Crystal record: CaGe2P2 (R-3m)

The starting structure is a calculated one from the Alexandria database (agm002304966).

Structure relaxed by r2SCAN+rVV10 in our DFT code. Relaxed separately: rVV10 (our DFT code) and LDA (GPAW).

Computing times, on virtual CPUs of a shared AMD EPYC server
Method | k-points | One run
r2SCAN+rVV10 (our DFT code) | 10×10×10 | 36 s on 1 CPU
r2SCAN+rVV10 (VASP) | 10×10×10 | not given
rVV10 (our DFT code) | 10×10×10 | 27 s on 1 CPU
LDA (GPAW) | 10×10×10 | not given
r2SCAN (our DFT code) | 10×10×10 | 26 s on 1 CPU
TM (VASP) | 10×10×10 | not given
HSE06 (VASP) | 10×10×10 | not given
One run is the wall time to compute the 5-atom cell from scratch, at fixed geometry with those k-points, plus any analysis of its bands, orbitals and charges, which differs between methods. HSE06 (VASP) takes its exact exchange from every second k-point along each axis.

The formation energy's elemental references include orthorhombic P. The density of states is a broadened average over interpolated bands, and can be 20% or more from the value at the Fermi level itself.

Property | Method and value
Formation energy (eV/atom) | r2SCAN+rVV10 gives −0.502, rVV10 gives −0.490, LDA gives −0.505
Volume per atom (Å³) | r2SCAN+rVV10 gives 20.41, rVV10 gives 21.91, LDA gives 19.58
Bulk modulus (GPa) | rVV10 gives 48
Density of states at E_F (states/eV per atom) | r2SCAN+rVV10 gives 0.06, rVV10 gives 0.06, LDA gives 0.08
Shear modulus (GPa) | rVV10 gives 36
Highest phonon at Γ (cm⁻¹) | rVV10 gives 308

It has no band gap in r2SCAN+rVV10. It has none in HSE06 either.

At 0 K, rVV10 finds no imaginary vibration at the zone centre.

The crystal is trigonal (R-3m). Its primitive cell in fractional coordinates:
a, b, c = 3.81, 3.81, 8.41 Å; α, β, γ = 90°, 103.09°, 120°
P 0.8212 0.4106 0.2318
P 0.1788 0.5894 0.7682
Ca 0 0 0
Ge 0.416 0.208 0.624
Ge 0.584 0.792 0.376